Relaxed structures: Cd3Hg3SeTe5

One point defect at a time was put into Cd3Hg3SeTe5: Cd vacancy (site 2 of 3); Se interstitial; Hg interstitial. The perfect cell has 36 atoms. Its lattice was held, and the atoms relaxed.

Cd3Hg3SeTe5 (P3m1), relaxed in r2SCAN (VASP):
{"group": "P3m1", "cell": {"a": 4.595, "c": 22.618}, "sites": [["Cd", "1b", "1/3", "2/3", 0.3352], ["Cd", "1c", "2/3", "1/3", 0.1658], ["Cd", "1c", "2/3", "1/3", 0.5042], ["Hg", "1b", "1/3", "2/3", 0.674], ["Hg", "1b", "1/3", "2/3", 0.9963], ["Hg", "1c", "2/3", "1/3", 0.8251], ["Se", "1b", "1/3", "2/3", 0.7927], ["Te", "1b", "1/3", "2/3", 0.1224], ["Te", "1b", "1/3", "2/3", 0.4608], ["Te", "1c", "2/3", "1/3", 0.2916], ["Te", "1c", "2/3", "1/3", 0.6298], ["Te", "1c", "2/3", "1/3", 0.9521]]}

Cd3Hg3SeTe5 (P3m1), relaxed in PBEsol (VASP):
{"group": "P3m1", "cell": {"a": 4.551, "c": 22.406}, "sites": [["Cd", "1b", "1/3", "2/3", 0.6649], ["Cd", "1c", "2/3", "1/3", 0.4959], ["Cd", "1c", "2/3", "1/3", 0.834], ["Hg", "1b", "1/3", "2/3", 0.0035], ["Hg", "1b", "1/3", "2/3", 0.3263], ["Hg", "1c", "2/3", "1/3", 0.1747], ["Se", "1b", "1/3", "2/3", 0.2073], ["Te", "1b", "1/3", "2/3", 0.5393], ["Te", "1b", "1/3", "2/3", 0.8775], ["Te", "1c", "2/3", "1/3", 0.0478], ["Te", "1c", "2/3", "1/3", 0.3703], ["Te", "1c", "2/3", "1/3", 0.7084]]}

A neutral Cd vacancy (site 2 of 3) in Cd3Hg3SeTe5 (P3m1), 36-atom cell, spin-polarized, relaxed in r2SCAN (VASP):
{"group": "P31m", "cell": {"a": 7.959, "c": 22.618}, "sites": [["Cd", "2b", "1/3", "2/3", 0.6708], ["Cd", "3c", 0, 0.3212, 0.5009], ["Cd", "3c", 0, 0.3329, 0.8276], ["Hg", "1a", 0, 0, 0.0005], ["Hg", "1a", 0, 0, 0.3268], ["Hg", "2b", "1/3", "2/3", 0.3287], ["Hg", "2b", "1/3", "2/3", 0.9995], ["Hg", "3c", 0, 0.3346, 0.1733], ["Se", "1a", 0, 0, 0.2075], ["Se", "2b", "1/3", "2/3", 0.2089], ["Te", "1a", 0, 0, 0.5503], ["Te", "1a", 0, 0, 0.8764], ["Te", "2b", "1/3", "2/3", 0.5412], ["Te", "2b", "1/3", "2/3", 0.8748], ["Te", "3c", 0, 0.3082, 0.7045], ["Te", "3c", 0, 0.3321, 0.3724], ["Te", "3c", 0, 0.334, 0.0466]]}

A neutral Cd vacancy (site 2 of 3) in Cd3Hg3SeTe5 (P3m1), 36-atom cell, spin-polarized, relaxed in PBEsol (VASP):
{"group": "P31m", "cell": {"a": 7.883, "c": 22.406}, "sites": [["Cd", "2b", "1/3", "2/3", 0.3292], ["Cd", "3c", 0, 0.6682, 0.1738], ["Cd", "3c", 0, 0.6812, 0.4984], ["Hg", "1a", 0, 0, 0.6735], ["Hg", "1a", 0, 0, 0.9991], ["Hg", "2b", "1/3", "2/3", 0.0013], ["Hg", "2b", "1/3", "2/3", 0.6711], ["Hg", "3c", 0, 0.6652, 0.8256], ["Se", "1a", 0, 0, 0.7928], ["Se", "2b", "1/3", "2/3", 0.791], ["Te", "1a", 0, 0, 0.1239], ["Te", "1a", 0, 0, 0.4454], ["Te", "2b", "1/3", "2/3", 0.1265], ["Te", "2b", "1/3", "2/3", 0.4584], ["Te", "3c", 0, 0.6654, 0.9534], ["Te", "3c", 0, 0.6684, 0.6265], ["Te", "3c", 0, 0.698, 0.2972]]}

A neutral Se interstitial in Cd3Hg3SeTe5 (P3m1), 36-atom cell, relaxed in r2SCAN (VASP):
37
Lattice="6.893 -3.9797 0 0 -7.9594 0 0 0 -22.618" pbc="T T T"
Hg 2.499 -9.022 -22.578
Hg 4.54 -5.57 -22.451
Te 0.09 -5.369 -19.922
Te 2.334 -1.365 -19.775
Te 4.624 -5.371 -19.67
Cd 4.696 -10.603 -18.88
Cd 2.288 -6.687 -18.759
Cd 0.056 -2.775 -18.837
Te 4.763 -10.657 -16.037
Te 0.152 -2.736 -15.999
Te 2.426 -6.694 -15.943
Cd 4.755 -5.348 -15.065
Cd 2.462 -9.371 -15.039
Cd 0.135 -5.368 -14.956
Te 2.519 -9.385 -12.21
Te 4.786 -5.333 -12.228
Te 0.211 -5.385 -12.13
Cd 0.171 -2.688 -11.274
Cd 2.544 -6.742 -11.241
Cd 4.795 -10.677 -11.136
Te 2.825 -6.804 -8.412
Te 0.352 -2.633 -8.447
Te 4.985 -10.655 -8.31
Hg 0.557 -5.346 -7.819
Hg 2.7 -9.413 -7.223
Hg 5.079 -5.351 -7.227
Se 0.961 -4.931 -4.952
Se 5.481 -8.618 -4.908
Se 4.226 -5.003 -4.753
Se 1.886 -1.779 -4.675
Hg 1.473 -7.32 -4.507
Hg 4.345 -2.629 -3.53
Hg 5.837 -6.407 -3.303
Te 2.409 -6.64 -1.323
Te 0.09 -2.648 -0.865
Te 4.605 -2.785 -0.802
Hg 0.144 -5.43 -0.231

A neutral Se interstitial in Cd3Hg3SeTe5 (P3m1), 36-atom cell, relaxed in PBEsol (VASP):
37
Lattice="6.8269 -3.9415 0 0 -7.883 0 0 0 -22.4058" pbc="T T T"
Hg 2.446 -8.964 -22.402
Hg 4.555 -5.398 -22.286
Te 0.083 -5.318 -19.712
Te 2.311 -1.352 -19.61
Te 4.571 -5.321 -19.509
Cd 4.634 -10.517 -18.703
Cd 0.052 -2.729 -18.665
Cd 2.274 -6.633 -18.58
Te 4.716 -10.554 -15.89
Te 0.144 -2.708 -15.854
Te 2.402 -6.627 -15.788
Cd 2.434 -9.285 -14.903
Cd 4.71 -5.292 -14.913
Cd 0.128 -5.314 -14.813
Te 2.494 -9.311 -12.101
Te 4.743 -5.279 -12.102
Te 0.191 -5.333 -12.012
Cd 2.508 -6.683 -11.176
Cd 0.174 -2.664 -11.146
Cd 4.742 -10.578 -10.997
Te 2.783 -6.782 -8.371
Te 0.313 -2.633 -8.345
Te 4.902 -10.528 -8.194
Hg 0.558 -5.332 -7.705
Hg 4.94 -5.289 -7.223
Hg 2.589 -9.318 -7.123
Se 1.039 -4.879 -4.956
Se 5.457 -8.557 -4.921
Se 4.132 -5.013 -4.719
Se 1.837 -1.764 -4.576
Hg 1.664 -7.197 -4.214
Hg 4.276 -2.631 -3.585
Hg 5.832 -6.418 -3.341
Te 2.391 -6.545 -1.283
Te 4.579 -2.71 -0.853
Te 0.098 -2.607 -0.872
Hg 0.148 -5.347 -0.166

A neutral Hg interstitial in Cd3Hg3SeTe5 (P3m1), 36-atom cell, relaxed in r2SCAN (VASP):
{"group": "P31m", "cell": {"a": 7.959, "c": 22.618}, "sites": [["Cd", "3c", 0, 0.3333, 0.6644], ["Cd", "3c", 0, 0.6664, 0.8322], ["Cd", "3c", 0, 0.6667, 0.497], ["Hg", "1a", 0, 0, 0.1207], ["Hg", "3c", 0, 0.3226, 0.9999], ["Hg", "3c", 0, 0.34, 0.3295], ["Hg", "3c", 0, 0.6533, 0.1756], ["Se", "3c", 0, 0.3379, 0.2105], ["Te", "3c", 0, 0.3323, 0.8745], ["Te", "3c", 0, 0.3334, 0.5393], ["Te", "3c", 0, 0.654, 0.0451], ["Te", "3c", 0, 0.6665, 0.707], ["Te", "3c", 0, 0.6709, 0.3718]]}

A neutral Hg interstitial in Cd3Hg3SeTe5 (P3m1), 36-atom cell, relaxed in PBEsol (VASP):
{"group": "P31m", "cell": {"a": 7.883, "c": 22.406}, "sites": [["Cd", "3c", 0, 0.3332, 0.5031], ["Cd", "3c", 0, 0.3334, 0.1678], ["Cd", "3c", 0, 0.6667, 0.3356], ["Hg", "1a", 0, 0, 0.8813], ["Hg", "3c", 0, 0.3438, 0.824], ["Hg", "3c", 0, 0.6625, 0.6707], ["Hg", "3c", 0, 0.677, 0.9999], ["Se", "3c", 0, 0.6627, 0.79], ["Te", "3c", 0, 0.3306, 0.6282], ["Te", "3c", 0, 0.3335, 0.293], ["Te", "3c", 0, 0.3454, 0.9542], ["Te", "3c", 0, 0.6666, 0.4607], ["Te", "3c", 0, 0.6676, 0.1253]]}
